Relaxed structures from a DFT study of K on Si's site in Si3N4 (P31c)

They can include metastable forms and reference structures, such as a clean host or a free molecule. Learned potentials proposed many of the starting structures, and made any amorphous part.

A periodic cell (KN48Si35, charge -3), relaxed in r2SCAN:
84
Lattice="3.8763 -6.7139 5.6197 -7.7525 0 5.6197 -3.8763 -6.7139 -5.6197" pbc="T T T"
N -3.838 -6.715 -4.006
N -2.675 -8.843 -2.614
N -6.336 -6.725 -2.573
N -2.595 -4.574 -2.616
N -1.512 -11.276 -1.487
N -5.018 -9.286 -1.288
N -8.782 -6.407 -1.253
N -1.01 -6.344 -1.276
N -1.119 -2.643 -1.286
Si -3.5 -8.331 -1.157
N -3.879 -6.627 -1.231
Si -5.498 -6.105 -1.172
Si -2.538 -5.549 -1.194
N -5.631 -4.382 -1.166
Si -6.171 -9.556 -0.013
Si -0.219 -7.319 -0.026
Si -7.954 -7.245 0.01
Si -5.223 -3.258 0.038
Si -2.266 -2.886 -0.003
K -3.444 -11.031 0.137
N -2.712 -8.652 0.216
N -6.3 -6.743 0.224
N -2.645 -4.562 0.223
N -5.561 -9.024 1.549
N -8.745 -7.035 1.544
N -1.016 -6.98 1.526
N -1.651 -2.302 1.524
Si 0.256 -11.674 1.624
Si -10.297 -7.836 1.64
Si -2.531 -7.831 1.604
N -4.993 -4.054 1.562
Si -1.594 -0.542 1.635
N -1.207 -10.966 1.705
Si -5.468 -7.275 1.659
N -3.866 -6.661 1.708
Si -3.528 -4.993 1.654
N -7.717 -4.469 2.475
N 0.054 -4.476 2.534
N -3.857 -11.172 2.614
Si -7.958 -6.157 2.825
Si -0.179 -6.185 2.789
Si -6.158 -3.817 2.806
Si 1.675 -3.82 2.848
Si -9.086 -3.434 2.766
Si -1.284 -3.421 2.809
Si -4.084 -12.864 2.857
Si -2.238 -10.508 2.866
Si -5.213 -10.138 2.861
N -6.462 -11.327 3.021
N -2.634 -8.811 3.049
N 1.389 -6.867 3.032
N -6.302 -6.658 3.031
N -2.59 -4.57 3.034
N -6.508 -2.129 3.018
N -5.529 -4.375 4.327
N -4.983 -9.333 4.364
N -1.002 -6.399 4.353
Si 2.303 -6.173 4.357
Si -2.539 -5.578 4.446
Si -7.404 -1.719 4.447
Si -6.461 -12.28 4.481
Si -3.542 -8.403 4.455
N -3.858 -6.691 4.482
Si -5.499 -6.115 4.478
N -7.628 -8.832 5.116
N 0.02 -8.969 5.313
N -3.858 -2.209 5.269
Si -6.26 -9.571 5.583
Si -0.192 -7.295 5.612
Si -5.198 -3.25 5.599
N 1.456 -6.773 5.8
N -2.621 -4.552 5.835
N -6.475 -2.115 5.825
N -6.503 -11.286 5.857
N -2.592 -8.777 5.853
N -6.32 -6.609 5.881
N -5.507 -9.027 7.112
N -4.983 -4.031 7.108
Si -5.512 -7.301 7.234
N -0.996 -6.987 7.154
Si -2.545 -7.796 7.273
N -3.867 -6.684 7.274
Si -3.553 -4.977 7.278
N -3.829 -6.767 10.062

A periodic cell (KN48Si35, charge -1), relaxed in r2SCAN:
84
Lattice="3.8763 -6.7139 5.6197 -7.7525 0 5.6197 -3.8763 -6.7139 -5.6197" pbc="T T T"
N -3.85 -6.689 -4.012
N -2.651 -8.844 -2.633
N -6.346 -6.722 -2.581
N -2.633 -4.553 -2.623
N -1.516 -11.237 -1.483
N -4.967 -9.294 -1.262
N -8.805 -6.391 -1.253
N -1.138 -6.413 -1.32
N -1.124 -2.647 -1.255
Si -3.491 -8.31 -1.223
N -3.923 -6.644 -1.22
Si -5.542 -6.114 -1.168
Si -2.623 -5.522 -1.217
N -5.629 -4.391 -1.167
Si -6.174 -9.568 -0.019
Si -0.905 -7.543 -0.041
Si -7.988 -7.263 -0.005
Si -2.278 -2.884 0.015
N -2.404 -8.463 0.109
Si -5.221 -3.271 0.051
K -3.42 -10.969 0.163
N -6.337 -6.76 0.214
N -2.673 -4.567 0.219
N -5.501 -9.037 1.518
N -8.771 -7.033 1.525
N -1.657 -2.295 1.537
Si 0.226 -11.642 1.617
Si -10.314 -7.826 1.613
Si -5.515 -7.291 1.635
N -1.104 -6.939 1.577
N -5.017 -4.076 1.577
Si -1.606 -0.537 1.627
N -1.209 -10.873 1.671
Si -2.592 -7.792 1.701
N -3.913 -6.678 1.683
Si -3.546 -4.992 1.656
N -7.731 -4.521 2.533
N 0.042 -4.476 2.516
N -3.856 -11.192 2.607
Si -5.199 -10.155 2.842
Si -7.992 -6.2 2.831
Si -0.186 -6.174 2.79
Si -6.176 -3.851 2.831
Si 1.659 -3.841 2.815
Si -9.067 -3.476 2.839
Si -1.291 -3.422 2.805
Si -4.098 -12.879 2.852
Si -2.243 -10.533 2.875
N -6.482 -11.299 3.007
N -2.674 -8.841 3.035
N 1.397 -6.833 3.001
N -6.35 -6.737 3.018
N -2.6 -4.565 3.034
N -6.513 -2.155 3.031
N -4.956 -9.359 4.358
N -3.843 -6.703 4.447
N -0.993 -6.39 4.353
Si -5.506 -6.211 4.423
Si 2.3 -6.15 4.361
Si -2.534 -5.579 4.442
N -5.579 -4.461 4.362
Si -6.479 -12.258 4.457
Si -3.526 -8.408 4.468
Si -7.411 -1.716 4.452
N 0.013 -8.968 5.326
N -3.87 -2.237 5.268
N -7.131 -8.227 5.397
Si -0.199 -7.291 5.615
Si -5.217 -3.286 5.591
Si -6.067 -9.571 5.662
N -6.59 -11.193 5.809
N -6.266 -7.045 5.754
N 1.446 -6.753 5.795
N -2.615 -4.559 5.83
N -6.479 -2.124 5.821
N -2.593 -8.793 5.853
N -5.012 -4.097 7.084
N -5.397 -9.085 7.181
N -1.006 -6.998 7.157
Si -2.539 -7.822 7.28
Si -5.47 -7.374 7.281
N -3.863 -6.701 7.268
Si -3.55 -4.996 7.257
N -3.835 -6.752 10.059

A periodic cell (KN48Si35, charge +1, atomic moments summing to 1.3 μB), relaxed in r2SCAN:
84
Lattice="3.8763 -6.7139 5.6197 -7.7525 0 5.6197 -3.8763 -6.7139 -5.6197" pbc="T T T"
N -3.892 -6.705 -3.99
N -2.712 -8.886 -2.621
N -6.363 -6.733 -2.553
N -2.644 -4.594 -2.59
N -1.59 -11.2 -1.448
N -1.156 -6.452 -1.284
N -4.987 -9.369 -1.21
Si -3.524 -8.406 -1.152
N -3.942 -6.714 -1.181
N -8.81 -6.396 -1.245
Si -2.657 -5.575 -1.169
N -5.628 -4.405 -1.201
N -1.168 -2.634 -1.212
Si -5.555 -6.146 -1.143
Si -6.173 -9.628 0.029
Si -0.922 -7.533 0.048
Si -8.009 -7.274 0.019
N -2.391 -8.527 0.147
Si -5.242 -3.277 0.053
Si -2.326 -2.899 0.05
N -6.372 -6.748 0.243
N -2.72 -4.584 0.236
Si 0.307 -11.713 1.631
N -5.551 -9.042 1.564
Si -10.36 -7.841 1.632
N -8.815 -7.025 1.559
N -1.153 -6.966 1.645
N -5.058 -4.095 1.582
N -1.707 -2.31 1.577
Si -2.64 -7.827 1.727
Si -5.542 -7.288 1.653
N -3.944 -6.701 1.698
Si -3.591 -5.011 1.681
Si -1.648 -0.571 1.674
N -1.063 -10.747 1.801
N -3.854 -11.241 2.475
N -0.075 -4.514 2.492
N -7.762 -4.499 2.565
Si -4.115 -12.914 2.837
Si -5.159 -10.202 2.814
Si -0.252 -6.196 2.848
Si 1.466 -3.885 2.766
Si -2.335 -10.543 2.881
Si -8.03 -6.15 2.857
Si -6.191 -3.851 2.859
Si -9.091 -3.466 2.895
Si -1.383 -3.441 2.853
N -6.495 -11.327 3.01
N 1.378 -6.779 3.048
N -6.398 -6.748 3.048
N -2.746 -8.875 3.054
N -2.675 -4.58 3.073
N -6.542 -2.164 3.072
K -7.818 -9.057 3.211
N -4.997 -9.411 4.369
N -1.044 -6.406 4.386
N -5.609 -4.475 4.393
Si -6.471 -12.289 4.459
Si -3.573 -8.426 4.495
N -3.889 -6.729 4.473
Si -5.541 -6.221 4.458
Si 2.226 -6.19 4.458
Si -2.58 -5.601 4.471
Si -7.443 -1.72 4.482
N -0.015 -8.951 5.348
N -3.884 -2.261 5.36
N -7.145 -8.232 5.494
Si -5.239 -3.314 5.624
Si -6.06 -9.588 5.723
Si -0.245 -7.264 5.656
N -6.622 -11.211 5.809
N -6.291 -7.043 5.812
N -2.642 -8.832 5.872
N 1.401 -6.71 5.868
N -2.683 -4.597 5.861
N -6.505 -2.139 5.852
N -5.077 -4.159 7.15
N -5.429 -9.086 7.237
N -1.051 -7.04 7.189
Si -2.57 -7.865 7.304
Si -5.497 -7.373 7.331
N -3.89 -6.744 7.307
Si -3.574 -5.065 7.26
N -3.886 -6.732 10.096

A periodic cell (KN48Si35, charge -2, atomic moments summing to 0.7 μB), relaxed in r2SCAN:
84
Lattice="3.8763 -6.7139 5.6197 -7.7525 0 5.6197 -3.8763 -6.7139 -5.6197" pbc="T T T"
N -3.85 -6.711 -4.002
N -2.652 -8.842 -2.632
N -6.34 -6.723 -2.576
N -2.622 -4.563 -2.608
N -1.498 -11.247 -1.477
N -8.789 -6.414 -1.258
N -1.075 -6.375 -1.31
N -1.133 -2.643 -1.272
N -4.954 -9.282 -1.248
Si -3.443 -8.298 -1.191
N -3.901 -6.632 -1.223
Si -5.519 -6.112 -1.166
Si -2.576 -5.535 -1.197
N -5.63 -4.387 -1.165
Si -6.162 -9.564 -0.009
Si -0.584 -7.468 -0.026
Si -7.966 -7.26 0.002
Si -5.227 -3.262 0.047
Si -2.276 -2.885 0.013
N -2.373 -8.431 0.106
K -3.383 -10.949 0.159
N -6.316 -6.755 0.221
N -2.656 -4.564 0.231
N -5.509 -9.031 1.534
N -8.759 -7.033 1.527
N -1.656 -2.3 1.54
Si 0.243 -11.673 1.634
Si -10.303 -7.832 1.618
N -1.032 -6.977 1.6
N -5.009 -4.065 1.571
Si -1.604 -0.544 1.635
N -1.193 -10.899 1.692
Si -2.541 -7.792 1.657
Si -5.49 -7.276 1.656
N -3.883 -6.671 1.696
Si -3.539 -4.987 1.664
N -7.739 -4.481 2.487
N 0.053 -4.47 2.542
N -3.854 -11.189 2.612
Si -7.982 -6.168 2.82
Si -0.172 -6.168 2.818
Si -6.176 -3.835 2.817
Si 1.673 -3.829 2.834
Si -9.095 -3.445 2.796
Si -1.277 -3.414 2.825
Si -4.094 -12.879 2.852
Si -2.239 -10.521 2.878
Si -5.207 -10.155 2.851
N -6.469 -11.33 3.016
N -2.679 -8.829 3.029
N 1.397 -6.842 3.028
N -6.335 -6.688 3.019
N -2.594 -4.56 3.046
N -6.528 -2.143 3.017
N -5.57 -4.412 4.344
N -4.982 -9.35 4.364
N -1.007 -6.389 4.368
Si 2.306 -6.158 4.36
Si -7.415 -1.724 4.446
Si -6.463 -12.295 4.468
Si -3.55 -8.399 4.459
N -3.884 -6.695 4.473
Si -5.559 -6.167 4.486
Si -2.556 -5.58 4.454
N -7.55 -8.856 5.055
N 0.013 -8.965 5.328
N -3.854 -2.228 5.271
Si -6.158 -9.63 5.619
Si -0.2 -7.287 5.622
Si -5.206 -3.27 5.592
N -2.603 -8.785 5.846
N -6.413 -6.794 5.818
N 1.447 -6.751 5.804
N -2.619 -4.557 5.842
N -6.475 -2.12 5.816
N -6.519 -11.298 5.854
N -5.523 -9.048 7.136
N -4.997 -4.06 7.098
Si -5.553 -7.316 7.214
N -1.015 -6.996 7.16
Si -2.565 -7.808 7.272
N -3.896 -6.7 7.261
Si -3.561 -4.997 7.27
N -3.835 -6.767 10.062

A periodic cell (KN48Si35, atomic moments summing to 0.7 μB), relaxed in r2SCAN:
84
Lattice="3.8763 -6.7139 5.6197 -7.7525 0 5.6197 -3.8763 -6.7139 -5.6197" pbc="T T T"
N -3.856 -6.692 -4.011
N -2.641 -8.834 -2.624
N -6.342 -6.711 -2.584
N -2.648 -4.54 -2.624
N -1.593 -11.26 -1.456
N -4.97 -9.286 -1.26
N -8.8 -6.389 -1.255
N -1.144 -6.406 -1.325
N -1.13 -2.634 -1.254
Si -3.493 -8.307 -1.215
N -3.922 -6.642 -1.219
Si -5.539 -6.119 -1.166
Si -2.626 -5.519 -1.212
N -5.608 -4.388 -1.187
Si -6.181 -9.559 -0.018
Si -0.905 -7.532 -0.042
Si -7.987 -7.259 -0.002
Si -2.278 -2.885 0.017
K -3.5 -10.989 0.144
N -2.4 -8.468 0.114
Si -5.216 -3.266 0.051
N -6.34 -6.751 0.214
N -2.676 -4.564 0.219
N -5.501 -9.033 1.518
N -8.776 -7.02 1.524
N -1.657 -2.3 1.54
Si 0.271 -11.67 1.603
Si -10.308 -7.825 1.613
Si -5.516 -7.285 1.636
N -1.102 -6.933 1.579
N -5.022 -4.078 1.573
Si -1.61 -0.555 1.64
N -1.17 -10.844 1.697
Si -2.594 -7.782 1.702
N -3.915 -6.674 1.682
Si -3.55 -4.99 1.658
N -7.74 -4.514 2.536
N 0.045 -4.469 2.532
N -3.864 -11.192 2.595
Si -4.099 -12.885 2.85
Si -5.211 -10.145 2.843
Si -7.99 -6.195 2.831
Si -0.192 -6.17 2.795
Si -6.179 -3.85 2.832
Si 1.648 -3.814 2.798
Si -9.066 -3.462 2.841
Si -1.302 -3.417 2.815
Si -2.282 -10.523 2.892
N -6.497 -11.289 3.015
N -2.675 -8.837 3.033
N 1.407 -6.806 3.004
N -6.351 -6.732 3.017
N -2.601 -4.564 3.036
N -6.515 -2.153 3.034
N -4.954 -9.358 4.358
N -3.846 -6.701 4.449
N -0.995 -6.389 4.355
Si -5.508 -6.206 4.422
Si 2.299 -6.195 4.389
Si -2.54 -5.577 4.443
N -5.58 -4.458 4.365
Si -6.462 -12.262 4.452
Si -3.527 -8.401 4.47
Si -7.407 -1.719 4.455
N 0.016 -8.965 5.324
N -3.875 -2.232 5.274
N -7.134 -8.22 5.395
Si -0.208 -7.294 5.619
Si -5.218 -3.286 5.593
Si -6.066 -9.559 5.66
N -6.598 -11.185 5.795
N -6.27 -7.039 5.754
N 1.442 -6.75 5.813
N -2.615 -4.554 5.83
N -6.482 -2.128 5.829
N -2.591 -8.793 5.851
N -5.01 -4.095 7.097
N -5.407 -9.075 7.184
N -1.009 -6.995 7.157
Si -2.54 -7.825 7.282
Si -5.466 -7.363 7.275
N -3.86 -6.699 7.271
Si -3.545 -4.997 7.252
N -3.83 -6.747 10.069

A periodic cell (KN48Si35, charge -3), relaxed in r2SCAN:
84
Lattice="3.8763 -6.7139 5.6197 -7.7525 0 5.6197 -3.8763 -6.7139 -5.6197" pbc="T T T"
N -3.898 -6.72 -4.007
N -2.654 -8.798 -2.604
N -6.36 -6.695 -2.605
N -2.647 -4.591 -2.617
N -1.589 -11.113 -1.312
N -5.133 -9.239 -1.317
N -8.826 -6.419 -1.291
N -1.051 -6.395 -1.303
N -5.571 -4.432 -1.264
N -1.208 -2.608 -1.298
N -3.891 -6.72 -1.211
Si -5.511 -6.156 -1.159
Si -2.585 -5.606 -1.156
Si -3.563 -8.436 -1.116
Si -1.466 -9.961 0.03
Si -6.215 -9.584 -0.02
Si -8.008 -7.272 -0.02
Si -5.293 -3.26 0
Si -2.345 -2.89 0.007
Si -0.277 -7.2 0.058
N -2.783 -9.03 0.164
N -6.391 -6.755 0.185
N -2.704 -4.551 0.189
N -1.218 -10.882 1.536
N -5.66 -9.026 1.523
N -8.818 -7.003 1.501
N -0.933 -6.764 1.483
N -5.031 -3.985 1.547
N -1.711 -2.287 1.508
Si 0.276 -11.739 1.619
Si -10.336 -7.835 1.631
Si -5.49 -7.272 1.617
N -4.022 -6.611 1.631
Si -3.598 -5.061 1.624
Si -1.656 -0.557 1.628
N -3.946 -11.223 2.487
N -7.752 -4.489 2.479
N 0.018 -4.344 2.573
Si -0.226 -6.026 2.739
Si -4.128 -12.886 2.812
Si -2.404 -10.532 2.818
Si -5.243 -10.117 2.792
K -0.183 -8.831 2.811
Si -7.992 -6.189 2.804
Si -6.182 -3.812 2.794
Si 1.603 -3.758 2.844
Si -9.084 -3.461 2.786
Si -1.391 -3.387 2.82
N -6.531 -11.301 3.012
N -6.388 -6.736 3.018
N 1.435 -6.637 2.995
N -2.643 -4.561 3.004
N -6.586 -2.129 3.034
N -2.671 -8.951 3.143
N -5.103 -9.309 4.333
N -1 -6.356 4.327
N -5.596 -4.413 4.326
Si -6.465 -12.283 4.435
Si -3.563 -8.433 4.395
Si -5.502 -6.169 4.391
Si 2.248 -6.104 4.424
Si -2.572 -5.598 4.39
Si -7.474 -1.698 4.449
N -3.873 -6.715 4.453
N -0.038 -8.917 5.336
N -3.934 -2.244 5.278
N -7.812 -8.929 5.42
Si -6.229 -9.569 5.606
Si -0.242 -7.213 5.616
Si -5.264 -3.287 5.602
N -6.558 -11.281 5.831
N -6.294 -6.77 5.773
N 1.411 -6.713 5.813
N -2.692 -4.572 5.795
N -6.549 -2.128 5.827
N -2.697 -8.828 5.867
N -5.553 -9.016 7.149
N -5.047 -4.077 7.142
Si -5.503 -7.251 7.216
N -1.051 -7.024 7.151
Si -3.564 -4.989 7.235
Si -2.587 -7.837 7.256
N -3.874 -6.689 7.268
N -3.887 -6.716 10.075

A periodic cell (KN48Si35, charge -1, atomic moments summing to 1.4 μB), relaxed in r2SCAN:
84
Lattice="3.8763 -6.7139 5.6197 -7.7525 0 5.6197 -3.8763 -6.7139 -5.6197" pbc="T T T"
N -3.896 -6.72 -3.96
N -2.669 -8.796 -2.591
N -6.355 -6.697 -2.587
N -2.641 -4.591 -2.604
N -1.653 -11.098 -1.286
N -5.094 -9.274 -1.3
N -8.822 -6.415 -1.282
N -1.046 -6.402 -1.307
N -5.569 -4.421 -1.271
N -1.208 -2.602 -1.295
Si -3.584 -8.413 -1.153
Si -5.529 -6.136 -1.15
N -3.886 -6.709 -1.093
Si -2.559 -5.585 -1.147
Si -1.391 -9.995 0.042
Si -6.22 -9.6 -0.019
Si -8.01 -7.272 -0.018
Si -0.255 -7.194 0.043
Si -5.296 -3.25 -0.005
Si -2.338 -2.87 0.008
N -2.797 -9.065 0.183
N -6.377 -6.754 0.203
N -2.699 -4.543 0.203
N -1.204 -10.88 1.542
N -5.646 -9.04 1.522
N -8.813 -7.009 1.507
N -0.954 -6.81 1.471
N -5.039 -4.006 1.538
N -1.709 -2.283 1.518
Si 0.29 -11.745 1.632
Si -10.332 -7.833 1.63
Si -5.537 -7.311 1.626
N -3.975 -6.645 1.61
Si -3.587 -4.993 1.63
Si -1.658 -0.555 1.638
N -3.946 -11.232 2.477
N -7.751 -4.484 2.476
N 0.012 -4.362 2.54
Si -0.238 -6.045 2.731
Si -4.132 -12.895 2.815
Si -2.41 -10.541 2.813
Si -5.245 -10.136 2.801
K -0.163 -8.843 2.836
Si -7.994 -6.176 2.794
Si -6.188 -3.803 2.797
Si 1.59 -3.762 2.828
Si -9.08 -3.452 2.789
Si -1.377 -3.394 2.804
N -6.54 -11.303 3.018
N -6.374 -6.722 3.01
N 1.425 -6.632 2.992
N -2.643 -4.56 3.005
N -6.591 -2.123 3.026
N -2.683 -8.947 3.095
N -5.104 -9.312 4.33
N -3.882 -6.707 4.337
N -1.003 -6.363 4.319
N -5.595 -4.401 4.324
Si -6.465 -12.286 4.44
Si -3.567 -8.442 4.369
Si -5.513 -6.146 4.396
Si 2.23 -6.112 4.431
Si -2.562 -5.596 4.392
Si -7.475 -1.689 4.447
N -3.921 -2.241 5.273
N -7.81 -8.924 5.404
N -0.039 -8.917 5.35
Si -6.219 -9.574 5.609
Si -0.246 -7.212 5.624
Si -5.261 -3.278 5.602
N -6.572 -11.277 5.833
N -2.699 -8.814 5.842
N -6.293 -6.758 5.773
N 1.407 -6.713 5.825
N -2.697 -4.581 5.795
N -6.543 -2.116 5.826
N -5.563 -9.013 7.149
N -5.048 -4.067 7.146
Si -2.592 -7.834 7.247
Si -5.505 -7.252 7.219
N -1.056 -7.024 7.153
N -3.88 -6.689 7.231
Si -3.571 -4.99 7.239
N -3.898 -6.704 10.077

A periodic cell (KN48Si35, charge +1), relaxed in r2SCAN:
84
Lattice="3.8763 -6.7139 5.6197 -7.7525 0 5.6197 -3.8763 -6.7139 -5.6197" pbc="T T T"
N -3.851 -6.75 -3.975
N -6.291 -6.454 -2.684
N -2.64 -8.821 -2.576
N -2.641 -4.603 -2.613
N -1.588 -11.136 -1.341
N -5.113 -9.226 -1.314
N -8.798 -6.433 -1.293
N -1.038 -6.419 -1.304
N -5.551 -4.418 -1.325
N -1.174 -2.632 -1.3
Si -2.545 -5.611 -1.164
Si -3.527 -8.475 -1.078
N -3.861 -6.729 -1.062
Si -5.457 -6.162 -1.087
Si -1.453 -10.003 -0.014
Si -6.207 -9.601 -0.043
Si -8 -7.283 -0.012
Si -5.244 -3.284 -0.038
Si -2.307 -2.889 -0.004
Si -0.317 -7.238 0.07
N -2.754 -9.043 0.245
N -6.35 -6.748 0.223
N -2.683 -4.566 0.192
N -1.155 -10.994 1.447
N -5.658 -9.05 1.523
N -8.786 -7.034 1.51
N -1.014 -6.788 1.495
N -5.051 -4.139 1.476
N -1.729 -2.284 1.53
Si 0.386 -11.793 1.582
Si -10.301 -7.875 1.643
Si -3.512 -5.012 1.631
Si -1.597 -0.577 1.574
Si -5.601 -7.356 1.667
N -3.938 -6.776 1.886
N -7.761 -4.505 2.447
N -3.931 -11.187 2.455
N 0.018 -4.367 2.547
Si -2.27 -11.318 2.661
Si -0.225 -6.048 2.732
Si -4.229 -12.883 2.788
Si -5.274 -10.154 2.766
K -0.462 -8.901 2.797
Si -8.003 -6.184 2.801
Si -6.2 -3.839 2.759
Si 1.607 -3.782 2.819
Si -9.083 -3.462 2.783
Si -1.356 -3.385 2.825
N -3.23 -7.338 2.855
N -6.581 -2.15 2.941
N -6.494 -11.354 2.991
N -6.358 -6.696 3.039
N 1.411 -6.685 3.004
N -2.641 -4.562 3.025
N -5.085 -9.313 4.283
N -0.99 -6.374 4.328
N -5.627 -4.365 4.314
Si -6.458 -12.317 4.429
Si -3.74 -8.282 4.435
Si 2.259 -6.126 4.4
Si -2.525 -5.58 4.421
Si -7.444 -1.715 4.411
Si -5.62 -6.071 4.477
N -3.956 -6.594 4.606
N -0.013 -8.941 5.325
N -3.901 -2.238 5.26
N -7.809 -8.959 5.416
Si -6.227 -9.592 5.612
Si -0.206 -7.227 5.594
Si -5.249 -3.264 5.594
N -2.645 -8.792 5.671
N -6.487 -11.303 5.807
N -6.353 -6.765 5.814
N 1.436 -6.724 5.804
N -2.652 -4.572 5.814
N -6.521 -2.112 5.805
N -5.565 -9.029 7.139
N -1.047 -7.041 7.116
N -5.035 -4.078 7.12
Si -2.595 -7.837 7.186
Si -5.53 -7.275 7.235
N -3.89 -6.708 7.227
Si -3.574 -5.004 7.22
N -3.874 -6.736 10.051

A periodic cell (KN48Si35, charge +1, atomic moments summing to 2.7 μB), relaxed in r2SCAN:
84
Lattice="3.8763 -6.7139 5.6197 -7.7525 0 5.6197 -3.8763 -6.7139 -5.6197" pbc="T T T"
N -3.898 -6.725 -3.961
N -2.662 -8.8 -2.594
N -6.354 -6.659 -2.604
N -2.649 -4.585 -2.613
N -1.669 -11.109 -1.305
N -5.086 -9.297 -1.304
N -8.819 -6.401 -1.294
N -1.051 -6.401 -1.32
N -5.579 -4.391 -1.297
N -1.211 -2.607 -1.306
Si -3.597 -8.415 -1.174
Si -5.537 -6.128 -1.157
Si -2.57 -5.58 -1.164
N -3.891 -6.708 -1.083
Si -1.407 -10.023 0.016
Si -6.229 -9.604 -0.031
Si -8.013 -7.269 -0.032
Si -0.228 -7.196 -0.03
Si -5.278 -3.262 0.004
Si -2.325 -2.879 0.009
N -2.817 -9.063 0.203
N -6.378 -6.74 0.198
N -2.694 -4.558 0.201
N -0.964 -6.693 1.436
N -1.209 -10.886 1.523
N -5.654 -9.041 1.512
N -8.816 -7.009 1.494
N -5.043 -4.042 1.525
N -1.711 -2.285 1.52
Si 0.296 -11.758 1.623
Si -10.333 -7.837 1.617
Si -5.557 -7.316 1.618
Si -3.581 -5.007 1.627
Si -1.658 -0.556 1.632
N -3.961 -6.686 1.675
N -3.964 -11.203 2.46
N -7.752 -4.485 2.459
N 0.011 -4.376 2.505
Si -4.142 -12.885 2.804
Si -2.404 -10.605 2.768
Si -5.301 -10.149 2.785
K -0.113 -8.858 2.838
Si -7.999 -6.169 2.766
Si -0.202 -6.028 2.813
Si -6.191 -3.807 2.784
Si 1.601 -3.761 2.804
Si -9.072 -3.455 2.779
Si -1.389 -3.4 2.793
N -6.566 -11.307 3.01
N -6.379 -6.72 3.007
N 1.424 -6.653 2.997
N -2.639 -4.579 3
N -6.594 -2.128 3.005
N -2.615 -8.927 3.127
N -5.119 -9.31 4.314
N -3.895 -6.711 4.339
N -1.014 -6.395 4.316
N -5.597 -4.394 4.311
Si -6.468 -12.294 4.429
Si -3.624 -8.423 4.419
Si -5.523 -6.122 4.384
Si 2.243 -6.126 4.434
Si -2.568 -5.594 4.396
Si -7.475 -1.697 4.437
N -3.92 -2.238 5.26
N -7.838 -8.914 5.443
N -0.032 -8.931 5.353
Si -6.224 -9.587 5.616
Si -0.237 -7.229 5.635
Si -5.264 -3.271 5.589
N -6.589 -11.277 5.817
N -2.682 -8.815 5.813
N -6.309 -6.739 5.772
N 1.406 -6.711 5.82
N -2.693 -4.587 5.791
N -6.549 -2.122 5.819
N -5.559 -9.01 7.135
N -1.059 -7.018 7.144
N -5.051 -4.073 7.126
Si -2.588 -7.829 7.242
Si -5.505 -7.253 7.214
N -3.888 -6.697 7.212
Si -3.584 -4.999 7.223
N -3.894 -6.713 10.067

A periodic cell (KN48Si35, charge +3), relaxed in r2SCAN:
84
Lattice="3.8763 -6.7139 5.6197 -7.7525 0 5.6197 -3.8763 -6.7139 -5.6197" pbc="T T T"
N -3.876 -6.727 -3.982
N -6.302 -6.411 -2.663
N -2.677 -8.818 -2.552
N -2.642 -4.553 -2.625
N -5.046 -9.291 -1.253
N -8.808 -6.42 -1.262
N -1.032 -6.394 -1.35
N -5.576 -4.376 -1.275
N -1.204 -2.595 -1.285
N -1.785 -11.069 -1.242
N -3.872 -6.656 -1.179
Si -2.538 -5.553 -1.198
Si -3.58 -8.348 -1.14
Si -5.474 -6.117 -1.072
Si -6.203 -9.61 0.003
Si -7.98 -7.284 0.007
Si -0.311 -7.243 -0.048
Si -2.313 -2.874 0.031
Si -1.445 -9.955 0.05
Si -5.241 -3.307 0.051
N -6.315 -6.77 0.227
N -2.65 -4.556 0.197
N -2.643 -8.649 0.31
N -1.239 -6.918 1.424
N -1.191 -10.912 1.499
N -5.582 -9.045 1.535
N -2.562 -7.74 1.523
N -8.787 -7.019 1.516
N -5.026 -4.18 1.536
Si 0.357 -11.774 1.604
Si -5.434 -7.338 1.642
N -3.74 -6.801 1.57
Si -3.496 -5.058 1.617
N -1.748 -2.264 1.576
Si -1.625 -0.554 1.598
Si -10.307 -7.844 1.657
N -3.945 -11.156 2.485
N -7.734 -4.476 2.463
N -0.044 -4.417 2.476
Si -2.295 -11.271 2.724
Si -4.231 -12.853 2.824
Si -5.285 -10.14 2.8
Si -7.95 -6.168 2.757
Si -0.353 -6.07 2.771
Si -6.168 -3.836 2.817
Si 1.537 -3.787 2.82
Si -9.057 -3.439 2.798
Si -1.383 -3.395 2.839
K -0.315 -8.934 2.909
N -6.525 -11.327 3.025
N -6.296 -6.688 2.989
N 1.315 -6.664 3.003
N -2.629 -4.614 3.033
N -6.565 -2.143 3.042
N -5.089 -9.342 4.349
N -1.088 -6.467 4.319
Si -6.478 -12.317 4.449
Si -5.582 -6.104 4.445
Si 2.178 -6.102 4.436
N -5.588 -4.392 4.357
N -3.933 -6.727 4.451
Si -2.59 -5.599 4.455
Si -7.473 -1.691 4.469
Si -3.843 -8.343 4.84
N -3.893 -2.247 5.299
N -7.816 -8.953 5.399
N -0.038 -8.945 5.404
Si -6.25 -9.621 5.641
Si -0.254 -7.241 5.642
Si -5.256 -3.265 5.631
N -6.539 -11.301 5.824
N -6.403 -6.728 5.831
N 1.38 -6.71 5.833
N -2.688 -4.591 5.837
N -6.537 -2.109 5.849
N -2.65 -8.843 5.875
N -5.564 -9.005 7.134
N -1.071 -7.001 7.162
N -3.918 -6.713 7.25
N -5.063 -4.079 7.171
Si -2.585 -7.818 7.323
Si -5.564 -7.249 7.262
Si -3.599 -4.999 7.257
N -3.937 -6.699 10.056
